Relaxed structures: Cd4Se3Te

The amount of Sb in Cd4Se3Te was varied, by putting it in place of one Cd atom (site 1 of 4) in cells of 32, 16 and 8 atoms. In each cell the atoms and the lattice relaxed.

Cd4Se3Te (Cm), relaxed in PBE (VASP):
{"group": "Cm", "cell": {"a": 16.487, "b": 4.467, "c": 7.713, "beta": 117.87}, "sites": [["Cd", "2a", 0.0005, 0.5, 0.1777], ["Cd", "2a", 0.2495, 0, 0.586], ["Cd", "2a", 0.2577, 0.5, 0.0885], ["Cd", "2a", 0.4917, 0.5, 0.647], ["Se", "2a", 0.0627, 0, 0.3971], ["Se", "2a", 0.3076, 0.5, 0.4759], ["Se", "2a", 0.3155, 0, 0.9819], ["Te", "2a", 0.0631, 0.5, 0.8942]]}

Cd4Se3Te (Cm), relaxed in PBE+D3(BJ) (Quantum ESPRESSO):
{"group": "Cm", "cell": {"a": 16.205, "b": 4.389, "c": 7.563, "beta": 117.76}, "sites": [["Cd", "2a", 0.0017, 0.5, 0.1789], ["Cd", "2a", 0.2491, 0, 0.5876], ["Cd", "2a", 0.2586, 0.5, 0.0882], ["Cd", "2a", 0.4893, 0.5, 0.6444], ["Se", "2a", 0.063, 0, 0.3979], ["Se", "2a", 0.3058, 0.5, 0.475], ["Se", "2a", 0.3169, 0, 0.9833], ["Te", "2a", 0.0638, 0.5, 0.8929]]}

Sb substituting for Cd (site 1 of 4) in Cd4Se3Te (Cm), 6.25% Sb, spin-polarized, relaxed in PBE (VASP):
32
Lattice="-3.6509 -4.483 6.8545 -3.6509 4.483 6.8545 -12.9779 -4.483 -6.867" pbc="T T T"
Cd -10.942 -4.527 -2.894
Cd -15.326 -4.444 -2.375
Cd -6.897 -2.242 -2.365
Se -12.951 -4.347 -1.061
Sb -13.156 -6.725 0.423
Cd -4.485 -0.005 0.569
Cd -12.693 -2.242 0.678
Cd -17.26 -2.242 1.211
Cd -8.91 -4.514 1.253
Cd -8.91 0.031 1.253
Se -2.057 -0.028 1.838
Se -10.283 -2.242 1.871
Se -14.814 -2.242 2.399
Se -6.477 -0.017 2.419
Se -15.013 -6.725 2.537
Cd -6.41 2.242 3.904
Cd -14.593 -4.439 3.96
Cd -6.321 -2.242 3.96
Cd -18.977 -4.523 4.479
Cd -10.578 -2.242 4.548
Te -12.114 -4.497 5.291
Te -3.799 -2.242 5.31
Te -12.114 0.014 5.291
Te -3.899 2.242 5.276
Se -16.602 -4.619 5.793
Se -8.234 -2.242 5.888
Se -8.249 2.242 5.887
Cd -8.136 0.005 7.423
Cd -4.409 -2.242 8.083
Se -13.944 -2.242 8.703
Se -5.708 0.028 8.692
Se -10.128 0.017 9.273

Sb substituting for Cd (site 1 of 4) in Cd4Se3Te (Cm), 12.5% Sb, relaxed in PBE (VASP):
16
Lattice="-4.6083 2.2549 -6.8896 -8.2894 -2.2594 0.0421 -3.6729 4.4936 6.9225" pbc="T T T"
Se -6.775 2.236 -5.084
Se -11.228 2.205 -4.252
Cd -10.733 -0.055 -2.788
Cd -6.866 2.319 -2.433
Te -8.454 4.47 -1.488
Te -8.249 0.025 -1.411
Se -4.523 2.389 -1.061
Se -12.873 4.33 -1.03
Sb -4.992 0.011 0.352
Cd -12.691 2.239 0.718
Cd -8.913 4.584 1.341
Cd -9.024 -0.076 1.37
Se -10.276 2.273 1.917
Se -6.442 4.514 2.485
Cd -6.29 2.278 3.999
Cd -10.64 2.168 4.564

Sb substituting for Cd (site 1 of 4) in Cd4Se3Te (Cm), 25% Sb, relaxed in PBE (VASP):
8
Lattice="0 4.7481 0 -4.0198 0 6.2058 4.7873 -2.374 6.0285" pbc="T T T"
Se 1.558 2.374 2.332
Cd 1.818 0 3.632
Cd -2.482 0 4.04
Se -0.162 0 5.582
Cd 4.122 0 6.92
Sb 0.051 2.374 7.013
Se 2.899 2.374 7.434
Te 0.696 0 10.353

Sb substituting for Cd (site 1 of 4) in Cd4Se3Te (Cm), 25% Sb, relaxed in PBE+D3(BJ) (Quantum ESPRESSO):
8
Lattice="0 4.727 0 -3.8951 0 5.6765 4.7813 -2.3635 5.6066" pbc="T T T"
Se 1.445 2.363 2.332
Cd -2.267 0 3.617
Cd 1.836 0 3.571
Se -0.226 0 5.336
Cd 4.176 0 6.312
Se 2.97 2.363 6.566
Sb 0.059 2.363 6.733
Te 0.887 0 9.221
